Relaxed structures from a DFT study of Hf on Y's site in Y2O3 (Ia-3)

They can include metastable forms and reference structures, such as a clean host or a free molecule. Learned potentials proposed many of the starting structures, and made any amorphous part.

A periodic cell (HfO48Y31, charge +1), relaxed in r2SCAN:
80
Lattice="0 0 -10.6087 0 10.6087 0 10.6087 0 0" pbc="T T T"
Y 7.966 2.283 -10.599
Y 2.651 2.997 -10.579
O 9.213 9.296 -9.708
O 3.834 1.384 -9.569
O 6.815 3.918 -9.572
O 1.489 6.718 -9.571
O 9.703 1.397 -9.298
O 1.039 3.834 -9.226
O 6.352 6.808 -9.243
O 4.217 9.117 -9.238
O 1.31 9.703 -9.216
O 6.717 1.04 -9.121
O 3.924 4.26 -9.115
O 9.233 6.391 -9.122
Y 5.318 2.66 -8.3
Y 0.011 7.967 -8.328
Y 2.995 0.028 -7.96
Y 2.309 5.319 -7.952
Y 7.615 5.314 -7.959
Y 8.326 10.595 -7.971
Y 0.03 2.653 -7.612
Y 5.294 7.957 -7.62
O 1.385 1.041 -6.777
O 9.24 4.254 -6.812
O 3.921 6.356 -6.794
O 6.689 9.57 -6.818
O 4.259 1.495 -6.686
O 6.356 3.818 -6.689
O 1.038 6.815 -6.692
O 9.568 9.118 -6.72
O 9.117 1.373 -6.393
O 1.495 3.925 -6.351
O 6.79 6.686 -6.358
O 3.799 9.241 -6.357
Y 0 0 -5.307
Y 5.304 -0.001 -5.305
Y 2.658 2.31 -5.292
Y 7.956 2.991 -5.317
Y 5.302 5.304 -5.308
Y 10.607 5.304 -5.307
Y 2.651 7.618 -5.298
Y 7.949 8.296 -5.323
O 6.808 1.368 -4.258
O 3.816 3.922 -4.256
O 9.11 6.681 -4.263
O 1.489 9.235 -4.221
O 1.039 1.49 -3.892
O 9.569 3.792 -3.92
O 4.251 6.79 -3.925
O 6.349 9.11 -3.929
O 3.917 1.04 -3.795
O 6.686 4.253 -3.821
O 1.367 6.354 -3.803
O 9.223 9.566 -3.835
Y 5.314 2.652 -2.994
Y 10.578 7.955 -3.001
Y 2.991 5.294 -2.655
Y 8.297 5.29 -2.661
Y 7.61 10.579 -2.656
Y 2.281 0.012 -2.644
Y 10.595 2.642 -2.285
Y 5.288 7.949 -2.314
O 1.373 4.218 -1.493
O 6.681 6.349 -1.5
O 3.889 9.568 -1.493
O 9.294 0.903 -1.399
O 6.388 1.491 -1.375
O 4.252 3.799 -1.37
O 9.565 6.777 -1.387
O 0.903 9.213 -1.314
O 9.116 3.89 -1.043
O 3.791 6.69 -1.042
O 6.775 9.223 -1.046
O 1.396 1.313 -0.907
Hf 0 0.005 0
Y 5.304 5.304 -0.003
Y 10.607 5.304 -0.003
Y 7.954 7.61 -0.03
Y 2.641 8.325 -0.016
Y 5.304 10.607 -0.002

A periodic cell (HfO48Y31, charge -1), relaxed in r2SCAN:
80
Lattice="0 0 -10.6087 0 10.6087 0 10.6087 0 0" pbc="T T T"
Y 7.966 2.295 -10.604
Y 5.282 5.288 -10.606
Hf 0.175 0.175 -10.434
Y 2.518 2.902 -10.437
O 3.982 1.412 -9.658
O 6.808 3.936 -9.569
O 1.496 6.721 -9.575
O 9.238 9.323 -9.632
O 9.552 1.435 -9.276
O 0.951 3.983 -9.197
O 6.344 6.832 -9.237
O 4.227 9.146 -9.242
O 1.332 9.553 -9.174
O 6.721 1.032 -9.112
O 3.9 4.262 -9.094
O 9.218 6.403 -9.123
Y 5.325 2.663 -8.316
Y 0.005 7.967 -8.313
Y 2.901 0.171 -8.091
Y 7.623 5.32 -7.954
Y 8.32 10.597 -7.962
Y 2.292 5.325 -7.945
Y 0.171 2.518 -7.708
Y 5.264 7.989 -7.614
O 9.239 4.282 -6.81
O 3.921 6.361 -6.784
O 6.685 9.566 -6.808
O 4.262 1.514 -6.708
O 6.36 3.823 -6.688
O 1.04 6.811 -6.672
O 9.56 9.105 -6.679
O 1.413 0.953 -6.627
O 9.146 1.367 -6.382
O 1.513 3.901 -6.347
O 6.784 6.695 -6.345
O 3.799 9.239 -6.328
Y 5.288 0.003 -5.326
Y 2.664 2.294 -5.284
Y 7.989 2.994 -5.345
Y 0.003 5.283 -5.321
Y 5.3 5.301 -5.309
Y 2.655 7.624 -5.287
Y 7.95 8.296 -5.301
Y 10.601 10.603 -5.269
O 6.831 1.372 -4.266
O 9.126 6.688 -4.254
O 3.824 3.922 -4.248
O 1.486 9.22 -4.206
O 1.035 1.497 -3.888
O 9.567 3.801 -3.923
O 4.264 6.784 -3.914
O 6.354 9.125 -3.921
O 3.937 1.042 -3.799
O 6.696 4.265 -3.826
O 1.373 6.344 -3.776
O 9.228 9.55 -3.793
Y 5.321 2.657 -2.985
Y 0 7.976 -2.953
Y 8.296 5.307 -2.659
Y 2.297 0.006 -2.642
Y 7.655 0 -2.633
Y 2.995 5.265 -2.619
Y 10.597 2.647 -2.289
Y 5.307 7.95 -2.313
O 1.367 4.227 -1.463
O 6.687 6.353 -1.484
O 3.929 9.561 -1.503
O 9.323 0.977 -1.37
O 6.401 1.486 -1.39
O 4.281 3.798 -1.37
O 9.548 6.816 -1.381
O 0.978 9.239 -1.286
O 1.436 1.334 -1.056
O 6.813 9.228 -1.061
O 9.106 3.929 -1.047
O 3.801 6.686 -1.041
Y 10.603 5.341 -0.008
Y 7.974 7.656 -0.001
Y 2.647 8.32 -0.012
Y 5.339 10.602 -0.006

A periodic cell (HfO48Y31, atomic moments summing to 0.6 μB), relaxed in r2SCAN:
80
Lattice="0 0 -10.6087 0 10.6087 0 10.6087 0 0" pbc="T T T"
Y 7.968 2.297 -10.604
Y 2.651 2.988 -10.59
O 9.202 9.311 -9.704
O 3.831 1.376 -9.572
O 6.831 3.909 -9.556
O 1.517 6.727 -9.504
O 9.675 1.411 -9.296
O 1.051 3.847 -9.25
O 4.21 9.094 -9.261
O 6.367 6.802 -9.233
O 1.304 9.706 -9.244
O 6.71 1.028 -9.128
O 3.938 4.248 -9.11
O 9.253 6.398 -9.135
Y 5.32 2.65 -8.3
Y 0.018 7.97 -8.331
Y 2.99 0.004 -7.984
Y 2.316 5.309 -7.957
Y 7.631 5.317 -7.966
Y 8.321 10.598 -7.969
Y 0.028 2.645 -7.643
Y 5.288 7.955 -7.631
O 1.383 1.029 -6.791
O 9.232 4.232 -6.838
O 3.926 6.348 -6.793
O 6.689 9.566 -6.817
O 4.256 1.488 -6.69
O 6.345 3.82 -6.688
O 1.029 6.81 -6.71
O 9.565 9.113 -6.721
O 9.119 1.367 -6.387
O 1.487 3.908 -6.375
O 6.796 6.684 -6.352
O 3.801 9.238 -6.368
Y 2.654 2.317 -5.295
Y 7.949 2.984 -5.325
Y 5.29 5.305 -5.29
Y 10.598 5.292 -5.336
Y 2.648 7.605 -5.313
Y 7.965 8.292 -5.303
Y 5.299 10.601 -5.307
Y 10.606 10.59 -5.301
O 6.801 1.367 -4.264
O 3.797 3.935 -4.251
O 9.132 6.673 -4.267
O 1.506 9.222 -4.23
O 1.034 1.481 -3.902
O 9.559 3.777 -3.94
O 1.383 6.287 -3.934
O 4.25 6.808 -3.914
O 6.356 9.115 -3.929
O 3.909 1.039 -3.801
O 6.679 4.247 -3.822
O 9.241 9.558 -3.82
Y 5.291 2.663 -2.995
Y 0.07 7.878 -2.948
Y 8.297 5.291 -2.669
Y 7.62 10.579 -2.658
Y 2.271 0.012 -2.646
Y 2.935 5.388 -2.584
Y 10.583 2.634 -2.291
Y 5.305 7.945 -2.304
O 1.387 4.144 -1.524
O 6.695 6.337 -1.502
O 3.878 9.566 -1.512
O 9.279 0.921 -1.39
O 6.377 1.493 -1.38
O 4.254 3.809 -1.367
O 9.492 6.792 -1.403
O 0.828 9.314 -1.336
O 9.126 3.904 -1.059
O 3.92 6.695 -0.984
O 6.777 9.229 -1.044
O 1.386 1.319 -0.894
Y 0.09 5.39 -0.099
Y 2.566 8.258 -0.121
Hf 10.598 0.013 -0.005
Y 5.33 5.291 -0.002
Y 7.957 7.614 -0.029
Y 5.284 10.591 -0.009

A periodic cell (HfO48Y31, charge +1), relaxed in r2SCAN:
80
Lattice="0 0 -10.6087 0 10.6087 0 10.6087 0 0" pbc="T T T"
Y 0.014 0.03 -10.602
Y 7.962 7.623 -10.606
Y 2.662 8.318 -10.599
O 6.789 3.93 -9.561
O 1.493 6.715 -9.555
O 9.158 9.242 -9.563
O 3.703 1.304 -9.453
O 9.557 1.498 -9.231
O 1.036 3.825 -9.237
O 6.327 6.821 -9.235
O 4.213 9.219 -9.16
O 6.668 1.051 -9.118
O 3.921 4.239 -9.118
O 9.228 6.367 -9.105
O 1.48 9.66 -9.021
Y 5.304 2.657 -8.297
Y 0.01 7.964 -8.29
Hf 3.025 0 -7.959
Y 8.302 0 -7.958
Y 2.305 5.305 -7.959
Y 7.614 5.305 -7.959
Y 0.01 2.645 -7.627
Y 5.304 7.952 -7.622
O 1.48 0.948 -6.897
O 4.214 1.39 -6.759
O 9.228 4.242 -6.813
O 3.921 6.371 -6.8
O 6.667 9.558 -6.799
O 6.328 3.788 -6.682
O 1.036 6.784 -6.681
O 9.558 9.111 -6.686
O 3.701 9.305 -6.467
O 9.159 1.366 -6.353
O 1.493 3.894 -6.362
O 6.789 6.679 -6.356
Y 2.662 2.289 -5.319
Y 7.963 2.985 -5.312
Y 5.302 5.307 -5.304
Y 10.604 5.291 -5.306
Y 2.63 7.61 -5.311
Y 7.958 8.291 -5.305
Y 0.014 10.578 -5.315
Y 5.312 10.6 -5.304
O 6.787 1.364 -4.281
O 3.807 3.914 -4.274
O 9.121 6.68 -4.261
O 1.503 9.224 -4.247
O 1.051 1.49 -3.966
O 9.558 3.804 -3.933
O 4.251 6.808 -3.934
O 6.341 9.116 -3.931
O 3.93 1.034 -3.836
O 6.681 4.254 -3.819
O 1.379 6.346 -3.822
O 9.239 9.567 -3.821
Y 5.302 2.654 -3.004
Y 0.001 7.952 -2.987
Y 2.313 0 -2.655
Y 7.617 0 -2.655
Y 2.994 5.304 -2.655
Y 8.295 5.305 -2.654
Y 0.001 2.657 -2.322
Y 5.302 7.955 -2.306
O 9.239 1.042 -1.488
O 1.379 4.263 -1.487
O 6.68 6.355 -1.49
O 3.929 9.575 -1.473
O 6.341 1.494 -1.379
O 4.253 3.802 -1.375
O 9.559 6.805 -1.376
O 1.051 9.119 -1.343
O 1.503 1.385 -1.061
O 9.121 3.929 -1.048
O 3.806 6.695 -1.035
O 6.788 9.245 -1.029
Y 5.312 0.01 -0.005
Y 7.958 2.318 -0.004
Y 2.63 3.001 0.001
Y 5.302 5.303 -0.005
Y 10.603 5.317 -0.002

A periodic cell (HfO48Y31, charge -1), relaxed in r2SCAN:
80
Lattice="0 0 -10.6087 0 10.6087 0 10.6087 0 0" pbc="T T T"
Y 5.276 5.284 -10.607
Y 7.959 7.633 -10.59
Y 2.678 8.318 -10.581
Y 5.357 10.588 -10.605
Y 0.12 0.121 -10.506
Y 2.525 2.912 -10.456
O 3.927 1.358 -9.621
O 6.79 3.937 -9.565
O 1.496 6.726 -9.562
O 9.169 9.253 -9.548
O 9.488 1.521 -9.225
O 0.942 3.968 -9.207
O 6.308 6.833 -9.232
O 6.705 1.037 -9.115
O 3.9 4.244 -9.098
O 9.211 6.381 -9.102
O 4.182 9.276 -9.149
O 1.468 9.562 -8.999
Y 5.321 2.649 -8.327
Y 0.012 7.962 -8.282
Hf 2.816 0.303 -8.198
Y 8.316 0.001 -7.952
Y 2.283 5.307 -7.946
Y 7.613 5.31 -7.949
Y 0.156 2.526 -7.701
Y 5.241 8.001 -7.592
O 4.147 1.389 -6.845
O 9.224 4.264 -6.808
O 3.914 6.326 -6.79
O 6.692 9.558 -6.81
O 1.473 0.839 -6.722
O 6.329 3.774 -6.683
O 1.031 6.776 -6.667
O 9.56 9.09 -6.664
O 9.178 1.356 -6.349
O 1.502 3.871 -6.347
O 6.774 6.679 -6.343
O 3.853 9.156 -6.224
Y 2.66 2.259 -5.314
Y 7.99 2.978 -5.336
Y 5.296 5.287 -5.304
Y 10.602 5.265 -5.319
Y 2.654 7.59 -5.281
Y 7.949 8.282 -5.299
Y 0.008 10.564 -5.277
Y 5.282 10.571 -5.348
O 6.812 1.367 -4.28
O 3.809 3.89 -4.269
O 9.121 6.671 -4.261
O 1.485 9.192 -4.211
O 1.044 1.484 -3.951
O 9.56 3.798 -3.93
O 4.265 6.75 -3.899
O 6.348 9.114 -3.93
O 3.941 1.028 -3.847
O 6.688 4.248 -3.821
O 1.367 6.309 -3.777
O 9.233 9.537 -3.793
Y 5.307 2.64 -2.992
Y 0.011 7.944 -2.961
Y 7.637 0.004 -2.658
Y 8.29 5.303 -2.658
Y 2.331 10.591 -2.657
Y 2.997 5.255 -2.616
Y 0.011 2.656 -2.321
Y 5.312 7.938 -2.316
O 9.26 1.061 -1.478
O 1.366 4.253 -1.452
O 6.677 6.338 -1.484
O 3.958 9.555 -1.487
O 6.368 1.477 -1.389
O 4.277 3.792 -1.371
O 9.533 6.822 -1.376
O 1.075 9.123 -1.319
O 1.526 1.389 -1.153
O 9.111 3.944 -1.053
O 6.823 9.222 -1.055
O 3.805 6.686 -1.025
Y 7.962 2.32 -0.011
Y 10.598 5.349 -0.01

A periodic cell (HfO48Y31, atomic moments summing to 0.6 μB), relaxed in r2SCAN:
80
Lattice="0 0 -10.6087 0 10.6087 0 10.6087 0 0" pbc="T T T"
Y 0 0.025 -10.59
Y 2.664 8.314 -10.598
O 1.496 6.706 -9.556
O 6.799 3.939 -9.549
O 9.143 9.236 -9.547
O 3.659 1.31 -9.386
O 9.544 1.492 -9.214
O 1.037 3.808 -9.247
O 6.34 6.835 -9.23
O 4.195 9.236 -9.166
O 6.647 1.065 -9.13
O 3.931 4.235 -9.133
O 9.232 6.354 -9.11
O 1.469 9.644 -9.001
Y 5.294 2.651 -8.293
Y 0.006 7.955 -8.289
Y 8.284 0 -7.96
Y 2.307 5.279 -7.977
Y 7.615 5.31 -7.951
Hf 3.015 10.602 -7.96
Y 0.02 2.64 -7.63
Y 5.299 7.959 -7.633
O 1.478 0.94 -6.888
O 4.222 1.376 -6.762
O 9.227 4.241 -6.809
O 3.922 6.358 -6.812
O 6.674 9.543 -6.81
O 6.327 3.78 -6.677
O 1.04 6.78 -6.684
O 9.57 9.115 -6.683
O 3.701 9.293 -6.481
O 1.491 3.893 -6.366
O 9.149 1.368 -6.344
O 6.785 6.675 -6.346
Y 2.665 2.277 -5.332
Y 7.946 2.983 -5.285
Y 5.299 5.286 -5.29
Y 10.607 5.29 -5.304
Y 2.637 7.616 -5.308
Y 7.968 8.287 -5.309
Y 0.028 10.585 -5.297
Y 5.312 10.584 -5.317
O 6.773 1.353 -4.287
O 3.788 3.901 -4.273
O 9.126 6.681 -4.258
O 1.521 9.237 -4.245
O 1.054 1.51 -3.951
O 3.918 0.992 -3.926
O 9.556 3.81 -3.931
O 4.261 6.806 -3.942
O 6.355 9.1 -3.942
O 6.671 4.256 -3.805
O 1.381 6.353 -3.827
O 9.249 9.565 -3.818
Y 0.025 7.969 -2.983
Y 5.228 2.591 -2.949
Y 7.624 0.005 -2.653
Y 3.011 5.322 -2.654
Y 8.293 5.298 -2.65
Y 2.362 0.076 -2.587
Y 10.596 2.653 -2.309
Y 5.31 7.955 -2.307
O 9.238 1.026 -1.48
O 1.398 4.257 -1.511
O 6.698 6.366 -1.483
O 3.919 9.498 -1.495
O 6.427 1.519 -1.399
O 4.302 3.918 -1.395
O 9.57 6.812 -1.376
O 1.05 9.129 -1.328
O 1.398 1.398 -1.016
O 9.128 3.933 -1.038
O 3.812 6.703 -1.021
O 6.776 9.26 -1.046
Y 5.216 0.105 -0.09
Y 2.706 2.95 -0.083
Y 7.958 2.318 0
Y 0.018 5.303 -0.008
Y 5.312 5.319 -0.001
Y 7.959 7.642 0

A periodic cell (HfO48Y31, charge -1), relaxed in r2SCAN:
80
Lattice="0 0 -10.6087 0 10.6087 0 10.6087 0 0" pbc="T T T"
Y 7.951 7.649 -10.599
Y 2.668 8.328 -10.589
Y 0.125 0.137 -10.499
Y 2.513 2.917 -10.454
O 3.913 1.353 -9.609
O 6.782 3.95 -9.575
O 1.486 6.734 -9.571
O 9.161 9.266 -9.553
O 9.475 1.529 -9.226
O 0.934 3.978 -9.213
O 6.298 6.848 -9.243
O 4.182 9.281 -9.166
O 6.694 1.048 -9.126
O 3.892 4.255 -9.105
O 9.201 6.396 -9.112
O 1.471 9.562 -9.002
Y 5.312 2.664 -8.334
Y 0.003 7.974 -8.289
Hf 2.838 0.278 -8.174
Y 8.301 0.011 -7.958
Y 2.273 5.317 -7.955
Y 7.606 5.322 -7.958
Y 0.165 2.521 -7.713
Y 5.23 8.007 -7.612
O 4.158 1.416 -6.839
O 9.212 4.279 -6.814
O 3.905 6.348 -6.8
O 6.668 9.568 -6.817
O 1.473 0.843 -6.71
O 6.323 3.79 -6.693
O 1.021 6.788 -6.676
O 9.547 9.102 -6.671
O 9.171 1.365 -6.356
O 1.495 3.881 -6.354
O 6.764 6.692 -6.354
O 3.777 9.229 -6.32
Y 5.258 10.589 -5.363
Y 2.651 2.27 -5.318
Y 7.984 2.99 -5.345
Y 5.286 5.302 -5.316
Y 10.592 5.275 -5.329
Y 2.639 7.619 -5.307
Y 7.938 8.294 -5.309
Y 10.606 10.578 -5.282
O 6.795 1.377 -4.297
O 3.801 3.908 -4.276
O 9.109 6.683 -4.269
O 1.478 9.204 -4.218
O 1.031 1.498 -3.954
O 3.928 1.04 -3.85
O 9.553 3.808 -3.937
O 4.251 6.78 -3.921
O 6.328 9.127 -3.944
O 6.678 4.264 -3.833
O 1.364 6.326 -3.795
O 9.219 9.545 -3.799
Y 5.299 2.655 -3.004
Y 0.001 7.958 -2.969
Y 7.627 0.019 -2.669
Y 8.282 5.313 -2.666
Y 2.316 10.604 -2.663
Y 2.987 5.27 -2.626
Y 0 2.665 -2.322
Y 5.3 7.952 -2.323
O 9.252 1.068 -1.48
O 1.36 4.266 -1.459
O 6.668 6.352 -1.494
O 3.947 9.568 -1.496
O 6.359 1.491 -1.399
O 4.269 3.8 -1.378
O 9.524 6.832 -1.385
O 1.066 9.133 -1.325
O 1.522 1.402 -1.159
O 9.102 3.956 -1.059
O 6.814 9.235 -1.068
O 3.795 6.697 -1.037
Y 7.955 2.329 -0.017
Y 5.266 5.293 -0.011
Y 10.588 5.357 -0.014
Y 5.347 10.603 -0.009

A periodic cell (HfO96Y63, charge +1), relaxed in r2SCAN:
160
Lattice="-10.6087 -10.6087 0 -10.6087 0 -10.6087 0 -10.6087 -10.6087" pbc="T T T"
Y -21.199 -21.19 -21.204
O -12.052 -11.982 -20.171
O -14.864 -14.424 -19.84
O -17.293 -16.987 -19.724
Y -13.606 -15.915 -18.562
Y -12.905 -10.609 -18.565
Y -15.911 -13.263 -18.222
Y -10.592 -7.964 -18.234
O -9.12 -9.661 -17.508
O -17.006 -19.831 -17.37
O -17.292 -14.876 -17.409
O -14.525 -11.653 -17.408
O -14.898 -17.434 -17.29
O -11.643 -12.109 -17.293
O -19.72 -17.328 -16.965
O -14.421 -14.544 -16.951
O -12.052 -9.235 -16.959
Y -13.264 -18.23 -15.914
Y -15.918 -15.914 -15.909
Y -10.615 -15.919 -15.91
Y -18.566 -13.609 -15.911
Y -13.259 -12.92 -15.913
Y -15.91 -10.612 -15.914
Y -10.59 -10.637 -15.927
Y -7.943 -8.319 -15.928
Y -10.606 -5.312 -15.916
O -14.438 -19.855 -14.889
O -17.416 -17.308 -14.883
O -12.102 -14.536 -14.867
O -9.102 -11.989 -14.873
O -14.412 -9.229 -14.871
O -9.557 -9.113 -14.579
O -11.657 -17.413 -14.535
O -16.956 -14.425 -14.528
O -14.863 -12.105 -14.527
O -11.651 -6.798 -14.54
O -14.538 -16.964 -14.42
O -19.842 -14.875 -14.421
O -9.224 -14.866 -14.429
O -11.973 -11.641 -14.433
O -6.682 -9.573 -14.449
Y -15.916 -18.569 -13.609
Y -10.608 -13.263 -13.604
Y -18.226 -15.913 -13.261
Y -12.92 -15.913 -13.261
Y -13.602 -10.605 -13.262
Y -8.299 -10.609 -13.262
Y -2.993 -10.613 -13.259
Y -12.917 -5.304 -13.261
Y -10.608 -18.564 -12.918
Y -15.916 -13.258 -12.912
Y -5.304 -13.263 -12.912
Y -10.605 -7.954 -12.928
O -11.973 -20.185 -12.089
O -9.224 -16.96 -12.093
O -14.538 -14.862 -12.102
O -17.29 -11.644 -12.073
O -6.68 -11.648 -12.106
O -11.988 -9.558 -12.106
O -9.233 -6.343 -12.101
O -11.657 -14.414 -11.987
O -9.564 -12.098 -11.992
O -14.886 -9.116 -11.976
O -4.254 -9.113 -11.994
O -6.348 -6.793 -11.994
O -11.651 -3.811 -11.983
O -20.165 -12.104 -11.943
O -12.102 -17.291 -11.655
O -6.793 -14.54 -11.652
O -3.803 -11.988 -11.651
O -9.115 -9.226 -11.667
O -12.096 -6.681 -11.65
O -17.416 -14.518 -11.638
O -14.438 -11.971 -11.633
Y -7.976 -18.222 -10.602
Y -10.614 -15.907 -10.612
Y -13.264 -13.597 -10.607
Y -18.551 -12.898 -10.593
Y -7.956 -12.917 -10.609
Y -15.91 -10.6 -10.611
Y -10.608 -10.605 -10.611
Y -5.301 -10.606 -10.608
Y -13.258 -8.296 -10.61
Y -2.65 -8.297 -10.609
Y -7.958 -7.609 -10.611
Y -15.911 -5.309 -10.608
Y -10.606 -5.296 -10.606
Y -5.31 -5.304 -10.612
Y -13.25 -2.993 -10.603
O -9.114 -14.538 -9.564
O -12.105 -11.981 -9.566
O -6.795 -9.226 -9.568
O -14.428 -6.692 -9.555
O -3.813 -6.674 -9.571
O -9.112 -3.89 -9.556
O -17.52 -9.311 -9.444
O -9.572 -17.405 -9.235
O -14.898 -14.392 -9.232
O -6.344 -12.102 -9.233
O -17.005 -11.995 -9.152
O -11.661 -9.116 -9.228
O -1.034 -9.109 -9.229
O -9.565 -6.787 -9.228
O -11.997 -14.864 -9.121
O -9.232 -11.652 -9.117
O -14.56 -9.562 -9.116
O -3.916 -9.565 -9.114
O -6.683 -6.342 -9.113
O -11.976 -4.248 -9.095
O -9.12 -0.948 -9.014
Y -10.611 -13.261 -8.302
Y -15.916 -7.957 -8.295
Y -5.302 -7.955 -8.3
Y -10.592 -2.645 -8.288
Y -8.3 -15.918 -7.957
Hf -18.194 -10.609 -7.956
Y -12.924 -10.609 -7.957
Y -7.611 -10.609 -7.956
Y -8.3 -5.301 -7.956
Y -2.997 -5.303 -7.96
Y -10.611 -7.957 -7.611
Y -5.307 -2.652 -7.618
O -14.561 -11.656 -6.798
O -9.232 -9.566 -6.796
O -11.997 -6.354 -6.792
O -1.367 -6.361 -6.818
O -6.685 -4.23 -6.798
O -9.565 -14.431 -6.685
O -11.662 -12.101 -6.685
O -6.344 -9.116 -6.681
O -4.255 -6.794 -6.682
O -9.572 -3.813 -6.678
O -6.912 -1.298 -6.47
O -3.82 -3.917 -6.359
O -6.795 -11.991 -6.346
O -12.105 -9.237 -6.347
O -9.114 -6.68 -6.349
Y -13.258 -12.922 -5.304
Y -10.608 -10.612 -5.302
Y -7.956 -8.301 -5.304
Y -2.641 -7.616 -5.31
Y -5.302 -5.3 -5.305
Y -7.976 -2.996 -5.312
Y -5.301 -0.009 -5.302
O -6.793 -6.678 -4.261
O -1.487 -3.928 -4.263
O -9.115 -11.992 -4.246
O -9.564 -9.12 -3.922
O -6.355 -3.793 -3.938
O -4.277 -1.494 -3.937
O -11.988 -11.66 -3.807
O -6.68 -9.57 -3.808
O -3.923 -6.347 -3.818
Y -10.605 -13.264 -2.985
Y -5.304 -7.955 -3
Y -8.299 -10.609 -2.651
Y -7.611 -5.304 -2.652
O -3.924 -4.262 -1.486
O -6.356 -6.816 -1.366
O -9.103 -9.229 -1.041

A periodic cell (HfO96Y63, charge -1), relaxed in r2SCAN:
160
Lattice="-10.6087 -10.6087 0 -10.6087 0 -10.6087 0 -10.6087 -10.6087" pbc="T T T"
Y -21.104 -21.087 -21.113
O -12.045 -11.966 -20.155
O -14.862 -14.415 -19.839
O -17.304 -16.965 -19.705
Y -13.603 -15.907 -18.571
Y -12.918 -10.602 -18.569
Y -10.471 -8.061 -18.314
Y -15.914 -13.262 -18.225
O -17.067 -19.81 -17.446
O -17.295 -14.859 -17.405
O -14.537 -11.657 -17.411
O -14.884 -17.428 -17.292
O -11.661 -12.116 -17.28
O -9.136 -9.747 -17.336
O -19.712 -17.329 -16.963
O -14.425 -14.544 -16.956
O -12.047 -9.245 -16.965
Y -13.261 -18.225 -15.913
Y -15.926 -15.919 -15.924
Y -10.607 -15.915 -15.907
Y -18.57 -13.606 -15.911
Y -13.265 -12.924 -15.916
Y -10.606 -10.639 -15.898
Y -7.952 -8.333 -15.928
O -14.422 -19.836 -14.878
O -17.41 -17.303 -14.882
O -12.106 -14.539 -14.879
O -14.405 -9.231 -14.887
O -9.123 -12.009 -14.837
O -11.664 -17.405 -14.543
O -16.954 -14.424 -14.537
O -14.875 -12.102 -14.541
O -6.679 -9.561 -14.452
O -9.562 -9.118 -14.54
O -11.644 -6.795 -14.54
O -14.543 -16.95 -14.429
O -19.839 -14.868 -14.42
O -9.24 -14.897 -14.396
O -11.993 -11.671 -14.412
Y -15.91 -18.569 -13.618
Y -10.609 -13.271 -13.601
Y -18.22 -15.91 -13.266
Y -12.93 -15.908 -13.266
Y -13.597 -10.603 -13.274
Y -8.294 -10.616 -13.272
Y -2.98 -10.596 -13.256
Y -12.913 -5.298 -13.266
Y -10.608 -18.557 -12.929
Y -15.914 -13.258 -12.924
Y -5.297 -13.264 -12.92
Y -10.6 -7.95 -12.926
O -11.971 -20.149 -12.082
O -9.249 -16.958 -12.072
O -14.549 -14.868 -12.106
O -17.266 -11.652 -12.088
O -6.675 -11.645 -12.112
O -11.973 -9.56 -12.114
O -9.226 -6.34 -12.103
O -11.688 -14.39 -11.998
O -9.562 -12.099 -11.985
O -14.843 -9.119 -11.992
O -4.27 -9.114 -11.995
O -6.347 -6.793 -11.995
O -11.646 -3.802 -11.979
O -20.142 -12.083 -11.937
O -12.118 -17.267 -11.665
O -14.403 -11.99 -11.672
O -9.103 -9.226 -11.666
O -12.088 -6.674 -11.655
O -17.413 -14.523 -11.648
O -6.794 -14.532 -11.642
O -3.801 -11.977 -11.647
Y -10.621 -15.874 -10.625
Y -13.274 -13.594 -10.604
Y -18.544 -12.899 -10.585
Y -7.952 -12.907 -10.612
Y -15.864 -10.621 -10.602
Y -10.599 -10.602 -10.617
Y -5.302 -10.602 -10.612
Y -13.242 -8.295 -10.618
Y -2.66 -8.283 -10.617
Y -7.956 -7.605 -10.613
Y -10.602 -5.291 -10.607
Y -5.31 -5.293 -10.604
Y -13.241 -2.971 -10.598
Y -8.076 -18.294 -10.471
O -9.118 -14.49 -9.569
O -12.099 -11.97 -9.576
O -17.293 -9.243 -9.608
O -6.805 -9.225 -9.573
O -14.412 -6.679 -9.568
O -3.822 -6.662 -9.566
O -9.108 -3.915 -9.561
O -9.656 -17.249 -9.211
O -14.916 -14.377 -9.239
O -6.344 -12.097 -9.232
O -17.033 -11.943 -9.161
O -11.63 -9.106 -9.238
O -1.133 -9.085 -9.222
O -9.567 -6.791 -9.234
O -12.009 -14.83 -9.119
O -9.228 -11.633 -9.118
O -14.49 -9.555 -9.121
O -3.95 -9.565 -9.112
O -6.692 -6.345 -9.121
O -11.979 -4.254 -9.107
O -9.137 -1.048 -9
Y -10.61 -13.25 -8.307
Y -15.896 -7.954 -8.324
Y -5.306 -7.946 -8.304
Y -10.594 -2.643 -8.28
Hf -18.397 -10.311 -8.187
Y -8.317 -15.903 -7.961
Y -12.899 -10.603 -7.957
Y -7.607 -10.603 -7.959
Y -8.303 -5.301 -7.951
Y -2.994 -5.29 -7.95
Y -10.602 -7.954 -7.611
Y -5.362 -2.593 -7.597
O -14.524 -11.636 -6.811
O -9.226 -9.567 -6.805
O -11.992 -6.348 -6.804
O -1.373 -6.34 -6.817
O -6.69 -4.273 -6.799
O -9.566 -14.416 -6.684
O -11.645 -12.096 -6.683
O -6.344 -9.112 -6.689
O -4.257 -6.796 -6.687
O -9.573 -3.822 -6.672
O -6.801 -11.984 -6.347
O -12.092 -9.226 -6.348
O -9.114 -6.686 -6.348
O -3.827 -3.907 -6.349
O -6.756 -1.436 -6.24
Y -13.261 -12.912 -5.307
Y -10.6 -10.607 -5.303
Y -5.298 -10.602 -5.31
Y -7.95 -8.3 -5.304
Y -2.616 -7.616 -5.338
Y -5.302 -5.302 -5.303
Y -0.007 -5.324 -5.332
Y -7.948 -3.001 -5.29
Y -5.334 -0.028 -5.346
O -9.112 -11.989 -4.253
O -6.795 -6.69 -4.256
O -1.483 -3.918 -4.258
O -9.566 -9.11 -3.954
O -6.344 -3.834 -3.905
O -4.254 -1.483 -3.928
O -11.976 -11.646 -3.806
O -6.67 -9.571 -3.818
O -3.914 -6.35 -3.818
Y -10.596 -13.246 -2.972
Y -5.302 -7.951 -2.984
Y -8.285 -10.607 -2.653
Y -7.614 -5.338 -2.616
O -3.917 -4.255 -1.486
O -6.343 -6.818 -1.36
O -9.092 -9.209 -1.148
Y -5.322 -5.322 -0.008
